Relaxed structures: TiWO5

A uniaxial stress strained TiWO5 along [010]. Positive strain is tensile. Indices refer to the conventional cell of the ordered crystal (Pmm2). The atoms and the rest of the lattice relaxed, so that the only stress is the imposed one.

TiWO5 (Pmm2), -1.6% uniaxial strain along [010], relaxed in r2SCAN (VASP):
{"group": "Pmm2", "cell": {"a": 3.83, "b": 12.464, "c": 3.827}, "sites": [["O", "1a", 0, 0, 0.0052], ["O", "1d", 0.5, 0.5, 0.976], ["O", "2g", 0, 0.1454, 0.5194], ["O", "2g", 0, 0.3022, 0.9959], ["O", "2h", 0.5, 0.1593, 0.011], ["O", "2h", 0.5, 0.3365, 0.4887], ["Ti", "2h", 0.5, 0.3568, 0.9369], ["W", "2g", 0, 0.1516, 0.0575]]}

TiWO5 (Pmm2), -1.6% uniaxial strain along [010], relaxed in PBE (VASP):
{"group": "Pmm2", "cell": {"a": 3.853, "b": 12.594, "c": 3.866}, "sites": [["O", "1a", 0, 0, 0.005], ["O", "1d", 0.5, 0.5, 0.9771], ["O", "2g", 0, 0.1453, 0.5167], ["O", "2g", 0, 0.3014, 0.9966], ["O", "2h", 0.5, 0.1581, 0.0116], ["O", "2h", 0.5, 0.3385, 0.4928], ["Ti", "2h", 0.5, 0.3575, 0.9355], ["W", "2g", 0, 0.1511, 0.0556]]}

TiWO5 (Pmm2), -0.8% uniaxial strain along [010], relaxed in r2SCAN (VASP):
{"group": "Pmm2", "cell": {"a": 3.823, "b": 12.565, "c": 3.819}, "sites": [["O", "1a", 0, 0, 0.0053], ["O", "1d", 0.5, 0.5, 0.9773], ["O", "2g", 0, 0.1449, 0.5178], ["O", "2g", 0, 0.3009, 0.9967], ["O", "2h", 0.5, 0.1588, 0.0091], ["O", "2h", 0.5, 0.3371, 0.4907], ["Ti", "2h", 0.5, 0.3575, 0.9406], ["W", "2g", 0, 0.151, 0.0538]]}

TiWO5 (Pmm2), -0.8% uniaxial strain along [010], relaxed in PBE (VASP):
{"group": "Pmm2", "cell": {"a": 3.845, "b": 12.697, "c": 3.857}, "sites": [["O", "1a", 0, 0, 0.0053], ["O", "1d", 0.5, 0.5, 0.9783], ["O", "2g", 0, 0.1448, 0.5155], ["O", "2g", 0, 0.3001, 0.9972], ["O", "2h", 0.5, 0.1574, 0.0098], ["O", "2h", 0.5, 0.3391, 0.4945], ["Ti", "2h", 0.5, 0.3582, 0.9389], ["W", "2g", 0, 0.1504, 0.0523]]}

TiWO5 (Pmm2), +0.8% uniaxial strain along [010], relaxed in r2SCAN (VASP):
{"group": "Pmm2", "cell": {"a": 3.808, "b": 12.768, "c": 3.805}, "sites": [["O", "1a", 0, 0, 0.0053], ["O", "1d", 0.5, 0.5, 0.9802], ["O", "2g", 0, 0.1439, 0.5146], ["O", "2g", 0, 0.2984, 0.9981], ["O", "2h", 0.5, 0.1576, 0.0054], ["O", "2h", 0.5, 0.3384, 0.4943], ["Ti", "2h", 0.5, 0.3588, 0.9474], ["W", "2g", 0, 0.1496, 0.0473]]}

TiWO5 (Pmm2), +0.8% uniaxial strain along [010], relaxed in PBE (VASP):
{"group": "Pmm2", "cell": {"a": 3.83, "b": 12.901, "c": 3.844}, "sites": [["O", "1a", 0, 0, 0.0056], ["O", "1d", 0.5, 0.5, 0.9809], ["O", "2g", 0, 0.1438, 0.5129], ["O", "2g", 0, 0.2975, 0.9985], ["O", "2h", 0.5, 0.156, 0.0062], ["O", "2h", 0.5, 0.3405, 0.4979], ["Ti", "2h", 0.5, 0.3595, 0.9448], ["W", "2g", 0, 0.1491, 0.0465]]}

TiWO5 (Pmm2), +1.6% uniaxial strain along [010], relaxed in r2SCAN (VASP):
{"group": "Pmm2", "cell": {"a": 3.8, "b": 12.869, "c": 3.8}, "sites": [["O", "1a", 0, 0, 0.0054], ["O", "1d", 0.5, 0.5, 0.9815], ["O", "2g", 0, 0.1434, 0.5133], ["O", "2g", 0, 0.2971, 0.9987], ["O", "2h", 0.5, 0.1569, 0.0038], ["O", "2h", 0.5, 0.3392, 0.4959], ["Ti", "2h", 0.5, 0.3594, 0.9503], ["W", "2g", 0, 0.149, 0.0446]]}

TiWO5 (Pmm2), +1.6% uniaxial strain along [010], relaxed in PBE (VASP):
{"group": "Pmm2", "cell": {"a": 3.823, "b": 13.004, "c": 3.839}, "sites": [["O", "1a", 0, 0, 0.0057], ["O", "1d", 0.5, 0.5, 0.9824], ["O", "2g", 0, 0.1433, 0.5116], ["O", "2g", 0, 0.2963, 0.9991], ["O", "2h", 0.5, 0.1551, 0.0044], ["O", "2h", 0.5, 0.3412, 0.4996], ["Ti", "2h", 0.5, 0.3601, 0.9475], ["W", "2g", 0, 0.1484, 0.0437]]}

TiWO5 (Pmm2), +1.6% uniaxial strain along [010], other dimensions held, relaxed in r2SCAN (VASP):
{"group": "Pmm2", "cell": {"a": 3.815, "b": 12.869, "c": 3.811}, "sites": [["O", "1a", 0, 0, 0.0048], ["O", "1d", 0.5, 0.5, 0.9813], ["O", "2g", 0, 0.1436, 0.5128], ["O", "2g", 0, 0.2971, 0.9983], ["O", "2h", 0.5, 0.1568, 0.0048], ["O", "2h", 0.5, 0.3393, 0.4965], ["Ti", "2h", 0.5, 0.3593, 0.9489], ["W", "2g", 0, 0.149, 0.0457]]}

TiWO5 (Pmm2), +1.6% uniaxial strain along [010], other dimensions held, relaxed in PBE (VASP):
{"group": "Pmm2", "cell": {"a": 3.838, "b": 13.004, "c": 3.85}, "sites": [["O", "1a", 0, 0, 0.0051], ["O", "1d", 0.5, 0.5, 0.9819], ["O", "2g", 0, 0.1434, 0.5111], ["O", "2g", 0, 0.2962, 0.9986], ["O", "2h", 0.5, 0.1551, 0.0056], ["O", "2h", 0.5, 0.3414, 0.5001], ["Ti", "2h", 0.5, 0.36, 0.946], ["W", "2g", 0, 0.1484, 0.0452]]}
